Computed properties of SrCaCo4Ga3B (C2)

This crystal was modelled from SrRh2Ga2 (Fddd) by replacing Rh by Co, then making a 1 + 1 superlattice of Sr and Ca (010) planes, then replacing 25% of the Ga by B in an ordered pattern.

How was it computed?
Structure relaxed by r2SCAN in our DFT code. Relaxed separately: PBEsol (our DFT code) and the machine-learned potential MACE-MPA-0.

Computing times, on virtual CPUs of a shared AMD EPYC server
Method | k-points | One run
r2SCAN (our DFT code) | 7×7×7 | 4.6 min on 1 CPU
r2SCAN (GPAW) | 7×7×7 | not given
PBEsol (our DFT code) | 7×7×7 | 2.9 min on 1 CPU
r2SCAN (our DFT code, second run) | 7×7×7 | 2.4 min on 1 CPU
SCAN+rVV10 (VASP) | 7×7×7 | not given
HSE06 (our DFT code) | 7×7×7 | 4.9 min on 8 CPUs
MACE-MPA-0 | n/a | under 1 s on 1 CPU
One run is the wall time to compute the 10-atom cell from scratch, at fixed geometry with those k-points, plus any analysis of its bands, orbitals and charges, which differs between methods.

The properties listed below are for a state with no moment on Co.

Where are the atoms?
data_SrCaCo4Ga3B
_symmetry_space_group_name_H-M 'C2'
_symmetry_Int_Tables_number 5
_cell_length_a 5.74
_cell_length_b 9.651
_cell_length_c 6.514
_cell_angle_alpha 90
_cell_angle_beta 114.07
_cell_angle_gamma 90
loop_
_atom_site_label
_atom_site_fract_x
_atom_site_fract_y
_atom_site_fract_z
B1 0 0.9236 0.5
Ga1 0 0.8199 0
Ga2 0 0.5679 0.5
Ga3 0 0.175 0
Ca1 0 0.2431 0.5
Sr1 0 0.4993 0
Co1 0.3807 0.2679 0.2867
Co2 0.103 0.9926 0.2727

What does the calculation predict?
Property | Method and value
Formation energy (eV/atom) | r2SCAN gives −0.165, PBEsol gives −0.244, MACE-MPA-0 gives −0.231
Volume per atom (Å³) | r2SCAN gives 16.48, PBEsol gives 16.11, MACE-MPA-0 gives 16.90
Bulk modulus (GPa) | MACE-MPA-0 gives 75

It has no band gap in r2SCAN.

What is known of its stability?
At 0 K, MACE-MPA-0 finds no imaginary vibration in a supercell of 80 atoms.